Relaxed structures: In4AlAsSb4

In In4AlAsSb4, one In atom in 12 (site 4 of 4) was replaced by Ga, Sn or Pb. All runs used one cell of 30 atoms, in which the atoms and the lattice relaxed.

Ga substituting for In (site 4 of 4) in In4AlAsSb4 (P1), 1 in 12, relaxed in r2SCAN:
30
Lattice="1.7389 -4.4971 -6.1083 -1.7368 -8.9878 6.1042 -9.9363 2.2471 -6.0897" pbc="T T T"
Sb -6.385 -2.234 -10.153
In -7.066 -4.478 -8.589
In -2.534 -4.476 -7.29
Sb -5.219 -4.496 -6.448
Sb -0.808 -4.487 -5.033
In -5.555 -6.765 -4.824
In -5.548 -2.229 -4.82
Sb -8.261 -6.737 -4.036
Sb -8.246 -2.266 -4.004
Al -1.154 -6.734 -3.577
Al -1.15 -2.257 -3.556
Sb -3.805 -11.223 -2.828
Sb -3.69 -6.742 -2.719
Sb -3.694 -2.266 -2.704
In -8.8 -8.989 -2.455
In -8.863 -4.513 -2.435
As 0.352 -6.73 -1.626
As 0.356 -2.256 -1.603
In -4.322 -8.996 -1.167
In -4.32 -4.514 -1.133
Sb -6.994 -8.885 -0.266
Sb -7.011 -4.596 -0.274
In -0.041 -8.982 -0.187
In -0.024 -4.502 -0.163
Sb -2.588 -8.999 1.075
Sb -2.572 -4.493 1.088
Ga -7.307 -6.738 1.267
Al -2.954 -6.744 2.519
As -1.455 -6.744 4.486
In -1.721 -8.989 5.951

Ga substituting for In (site 4 of 4) in In4AlAsSb4 (P1), 1 in 12, relaxed in PBEsol:
30
Lattice="1.7353 -4.4718 -6.0962 -1.7309 -8.9335 6.0901 -9.9004 2.2348 -6.0733" pbc="T T T"
Sb -6.361 -2.219 -10.132
In -7.042 -4.451 -8.568
In -2.524 -4.451 -7.269
Sb -5.199 -4.47 -6.439
Sb -0.8 -4.461 -5.029
In -5.533 -6.724 -4.806
In -5.527 -2.218 -4.804
Sb -8.229 -6.695 -4.031
Sb -8.215 -2.251 -3.999
Al -1.146 -6.695 -3.573
Al -1.142 -2.244 -3.55
Sb -3.786 -11.155 -2.821
Sb -3.675 -6.703 -2.713
Sb -3.681 -2.254 -2.699
In -8.77 -8.934 -2.446
In -8.834 -4.485 -2.426
As 0.355 -6.69 -1.62
As 0.358 -2.242 -1.596
In -4.309 -8.944 -1.158
In -4.31 -4.487 -1.124
Sb -6.971 -8.83 -0.269
Sb -6.99 -4.567 -0.276
In -0.038 -8.928 -0.192
In -0.021 -4.475 -0.166
Sb -2.574 -8.945 1.067
Sb -2.56 -4.466 1.08
Ga -7.282 -6.698 1.278
Al -2.941 -6.704 2.512
As -1.447 -6.703 4.48
In -1.713 -8.935 5.935

Sn substituting for In (site 4 of 4) in In4AlAsSb4 (P1), 1 in 12, relaxed in r2SCAN:
30
Lattice="1.7503 -4.5198 -6.1552 -1.7447 -9.0232 6.1447 -10.0763 2.2566 -6.1562" pbc="T T T"
Sb -6.677 -2.258 -10.237
In -7.216 -4.536 -8.643
In -2.598 -4.533 -7.302
Sb -5.318 -4.508 -6.526
Sb -0.848 -4.514 -5.059
In -5.637 -6.766 -4.865
In -5.641 -2.274 -4.84
Sb -8.364 -6.764 -4.104
Sb -8.366 -2.262 -4.078
Al -1.17 -6.771 -3.595
Al -1.184 -2.263 -3.588
Sb -3.735 -6.766 -2.768
Sb -3.715 -11.286 -2.731
Sb -3.742 -2.259 -2.745
In -8.975 -8.997 -2.513
In -8.979 -4.525 -2.507
As 0.332 -6.77 -1.631
As 0.327 -2.261 -1.628
In -4.318 -9.001 -1.161
In -4.309 -4.524 -1.156
Sb -7.052 -9.056 -0.395
Sb -7.049 -4.497 -0.391
In -0.041 -9.024 -0.185
In -0.026 -4.519 -0.174
Sb -2.596 -9.031 1.094
Sb -2.584 -4.51 1.096
Sn -7.403 -6.774 1.283
Al -2.906 -6.769 2.547
As -1.424 -6.761 4.522
In -1.806 -9.023 5.939

Sn substituting for In (site 4 of 4) in In4AlAsSb4 (P1), 1 in 12, relaxed in PBEsol:
30
Lattice="1.7413 -4.5034 -6.1257 -1.7388 -9.0012 6.1222 -9.9901 2.2511 -6.1188" pbc="T T T"
Sb -6.614 -2.25 -10.162
In -7.142 -4.528 -8.589
In -2.562 -4.522 -7.262
Sb -5.262 -4.494 -6.481
Sb -0.82 -4.501 -5.03
In -5.586 -6.744 -4.833
In -5.589 -2.27 -4.805
Sb -8.296 -6.744 -4.077
Sb -8.298 -2.257 -4.048
Al -1.151 -6.751 -3.579
Al -1.163 -2.257 -3.574
Sb -3.703 -11.253 -2.704
Sb -3.702 -6.744 -2.745
Sb -3.706 -2.257 -2.722
In -8.899 -8.962 -2.49
In -8.92 -4.513 -2.496
As 0.338 -6.749 -1.612
As 0.332 -2.255 -1.608
In -4.292 -8.969 -1.151
In -4.285 -4.512 -1.149
Sb -7.004 -9.035 -0.37
Sb -7.008 -4.482 -0.383
In -0.046 -8.995 -0.188
In -0.027 -4.507 -0.176
Sb -2.582 -9.011 1.094
Sb -2.57 -4.498 1.09
Sn -7.351 -6.752 1.283
Al -2.9 -6.751 2.524
As -1.43 -6.744 4.507
In -1.78 -8.999 5.913

Pb substituting for In (site 4 of 4) in In4AlAsSb4 (P1), 1 in 12, relaxed in r2SCAN:
30
Lattice="1.7492 -4.5259 -6.156 -1.7461 -9.0343 6.144 -10.104 2.2568 -6.1646" pbc="T T T"
Sb -6.786 -2.271 -10.246
In -7.269 -4.543 -8.649
In -2.621 -4.542 -7.301
Sb -5.35 -4.515 -6.541
Sb -0.882 -4.528 -5.054
In -5.652 -6.776 -4.885
In -5.659 -2.276 -4.864
Sb -8.38 -6.778 -4.104
Sb -8.389 -2.251 -4.098
Al -1.184 -6.787 -3.591
Al -1.198 -2.263 -3.596
Sb -3.754 -6.778 -2.775
Sb -3.758 -2.25 -2.761
Sb -3.638 -11.307 -2.668
In -9.021 -9.019 -2.527
In -8.972 -4.519 -2.524
As 0.311 -6.787 -1.618
As 0.308 -2.259 -1.63
In -4.315 -9.018 -1.162
In -4.311 -4.52 -1.174
Sb -7.057 -9.121 -0.461
Sb -7.042 -4.464 -0.431
In -0.038 -9.041 -0.169
In -0.034 -4.519 -0.174
Sb -2.595 -9.034 1.101
Sb -2.593 -4.516 1.093
Pb -7.412 -6.798 1.305
Al -2.866 -6.775 2.568
As -1.383 -6.767 4.536
In -1.845 -9.034 5.934

Pb substituting for In (site 4 of 4) in In4AlAsSb4 (P1), 1 in 12, relaxed in PBEsol:
30
Lattice="1.7423 -4.5038 -6.1275 -1.7372 -8.9873 6.114 -10.0483 2.2462 -6.1319" pbc="T T T"
Sb -6.738 -2.257 -10.192
In -7.225 -4.52 -8.606
In -2.607 -4.52 -7.263
Sb -5.321 -4.489 -6.507
Sb -0.868 -4.504 -5.034
In -5.618 -6.739 -4.857
In -5.625 -2.269 -4.827
Sb -8.332 -6.74 -4.085
Sb -8.341 -2.24 -4.072
Al -1.172 -6.752 -3.578
Al -1.186 -2.253 -3.58
Sb -3.732 -6.741 -2.762
Sb -3.63 -11.25 -2.663
Sb -3.734 -2.239 -2.74
In -8.967 -8.968 -2.513
In -8.93 -4.498 -2.509
As 0.316 -6.75 -1.605
As 0.314 -2.248 -1.615
In -4.297 -8.97 -1.16
In -4.29 -4.499 -1.166
Sb -7.02 -9.082 -0.453
Sb -7.008 -4.435 -0.43
In -0.039 -8.993 -0.17
In -0.03 -4.497 -0.171
Sb -2.584 -8.991 1.089
Sb -2.577 -4.492 1.084
Pb -7.372 -6.762 1.29
Al -2.856 -6.741 2.545
As -1.382 -6.729 4.518
In -1.828 -8.986 5.903
